Relaxed structures: CaRuN3

In CaRuN3, every Ca atom was replaced by Sr or Ba. Each began in the structure of CaRuN3, and the atoms and the lattice relaxed within its symmetry.

SrRuN3 (Cmcm), relaxed in PBEsol (Quantum ESPRESSO):
{"group": "Cmcm", "cell": {"a": 4.053, "b": 12.506, "c": 5.678}, "sites": [["N", "4a", 0, 0, 0], ["N", "8g", 0.1535, 0.2972, 0.25], ["Ru", "4c", 0, 0.0943, 0.75], ["Sr", "4c", 0, 0.376, 0.75]]}

BaRuN3 (Cmcm), held on the lattice of CaRuN3, relaxed in r2SCAN (VASP):
{"group": "Cmcm", "cell": {"a": 3.952, "b": 11.909, "c": 5.802}, "sites": [["Ba", "4c", 0, 0.383, 0.75], ["N", "4a", 0, 0, 0], ["N", "8g", 0.1549, 0.2961, 0.25], ["Ru", "4c", 0, 0.0941, 0.75]]}

BaRuN3 (Cmcm), held on the lattice of CaRuN3, relaxed in PBEsol (Quantum ESPRESSO):
{"group": "Cmcm", "cell": {"a": 3.95, "b": 11.771, "c": 5.752}, "sites": [["Ba", "4c", 0, 0.3848, 0.75], ["N", "4a", 0, 0, 0], ["N", "8g", 0.1545, 0.295, 0.25], ["Ru", "4c", 0, 0.0956, 0.75]]}
